Crystal record: ZrTaPt (P4/nmm)

ZrTaPt was derived from ZrTiPd (P4/nmm) by replacing Pd by Pt, then replacing Ti by Ta.

How was it computed?
Structure relaxed by r2SCAN in our DFT code. Relaxed separately: the hybrid HSE06 (our DFT code), PBEsol (our DFT code) and the machine-learned potential PET-OMat-S.

Computing times, on virtual CPUs of a shared AMD EPYC server
Method | k-points | One run
r2SCAN (our DFT code) | 11×11×4 | 51 s on 1 CPU
r2SCAN (VASP) | 11×11×4 | not given
PBEsol (our DFT code) | 11×11×4 | 31 s on 1 CPU
MS2 (VASP) | 11×11×4 | not given
MS1 (VASP) | 11×11×4 | not given
M06-SX (VASP) | 10×10×4 | not given
HSE06 (our DFT code) | 9×9×3 | 36 s on 4 CPUs
PET-OMat-S | n/a | under 1 s on 1 CPU
One run is the wall time to compute the 6-atom cell from scratch, at fixed geometry with those k-points, plus any analysis of its bands, orbitals and charges, which differs between methods. M06-SX (VASP) takes its exact exchange from every second k-point along each axis.

HSE06 tends to make a metal's bands too wide and its moments too large, so a GGA is often nearer to measurement. The density of states is a broadened average over interpolated bands, and can be 20% or more from the value at the Fermi level itself.

What does the calculation predict?
Formation energy (eV/atom): r2SCAN gives −0.530, HSE06 gives −0.592, PBEsol gives −0.475, PET-OMat-S gives −0.495
Volume per atom (Å³): r2SCAN gives 19.03, HSE06 gives 18.99, PBEsol gives 18.59, PET-OMat-S gives 19.15
Bulk modulus (GPa): HSE06 gives 172, PBEsol gives 170, PET-OMat-S gives 150
Density of states at E_F (states/eV per atom): r2SCAN gives 0.63, HSE06 gives 0.38, PBEsol gives 0.74
Shear modulus (GPa): HSE06 gives 62, PBEsol gives 35, PET-OMat-S gives 40
Debye temperature from elasticity (K): HSE06 gives 266, PBEsol gives 202, PET-OMat-S gives 216

It has no band gap in r2SCAN, and the states at the Fermi level are mainly Zr d and Ta d. It has none in M06-SX or HSE06 either.

What is known of its stability?
At 0 K, r2SCAN finds no imaginary vibration at the zone centre.

Where are the atoms?
{"space_group": "P4/nmm (No. 129, origin choice 1)", "abc_angstrom": [3.195, 3.195, 11.184], "angles": [90, 90, 90], "sites": [["Ta", "2c", 0.5, 0, 0.4188], ["Zr", "2c", 0.5, 0, 0.1007], ["Pt", "2c", 0, 0.5, 0.2883]]}